NbW5Mo2 (P42/mmc)

This crystal was modelled from NbW5Mo2 (I4/mmm) by rearranging the Nb and Mo atoms into a pattern of space group P42/mmc.

How was it computed?
Structure relaxed by r2SCAN in our DFT code. Also run on that structure: the hybrid HSE06 (our DFT code). Relaxed separately: PBEsol (our DFT code) and the machine-learned potential PET-OMat-S.

Computing times, on virtual CPUs of a shared AMD EPYC server
Method | k-points | One run
r2SCAN (our DFT code) | 5×5×5 | 83 s on 1 CPU
r2SCAN (VASP) | 5×5×5 | not given
PBEsol (our DFT code) | 5×5×5 | 36 s on 1 CPU
MS-B86bl (VASP) | 5×5×5 | not given
r2SCAN+rVV10 (VASP) | 5×5×5 | not given
HSE06 (our DFT code) | 5×5×5 | 90 s on 8 CPUs
HISS (our DFT code) | 5×5×5 | 80 s on 8 CPUs
PET-OMat-S | n/a | under 1 s on 1 CPU
One run is the wall time to compute the 16-atom cell from scratch, at fixed geometry with those k-points, plus any analysis of its bands, orbitals and charges, which differs between methods.

HSE06 tends to make a metal's bands too wide and its moments too large, so a GGA is often nearer to measurement. The density of states is a broadened average over interpolated bands, and can be 20% or more from the value at the Fermi level itself.

Where are the atoms?
The crystal is tetragonal (P42/mmc). Its primitive cell in POSCAR format:
NbW5Mo2
1.0
-6.3601 0 0
0 -6.3522 0
0 0 6.3601
Nb Mo W
2 4 10
Direct
0 0 0
0 0.5 0
0.5 0.5 0.5
0.5 0 0.5
0.5 0 0
0 0.5 0.5
0 0 0.5
0.5 0.5 0
0.7475 0.75 0.2525
0.2525 0.25 0.7475
0.2525 0.75 0.2525
0.7475 0.25 0.7475
0.7475 0.75 0.7475
0.2525 0.25 0.2525
0.7475 0.25 0.2525
0.2525 0.75 0.7475

What does the calculation predict?
Property | r2SCAN | HSE06 | PBEsol | PET-OMat-S
Formation energy (eV/atom) | −0.031 | n/a | −0.035 | −0.031
Volume per atom (Å³) | 16.06 | n/a | 15.78 | 16.30
Bulk modulus (GPa) | n/a | n/a | 296 | 268
Density of states within 0.4 eV of E_F (states/eV per atom) | 0.43 | 0.34 | 0.47 | n/a
Shear modulus (GPa) | n/a | n/a | 145 | 119
Debye temperature from elasticity (K) | n/a | n/a | 401 | 365

It has no band gap in r2SCAN, and the states at the Fermi level are mainly W d and Mo d. It has none in HSE06 or HISS either.

What is known of its stability?
At 0 K, PBEsol finds no imaginary vibration at the zone centre.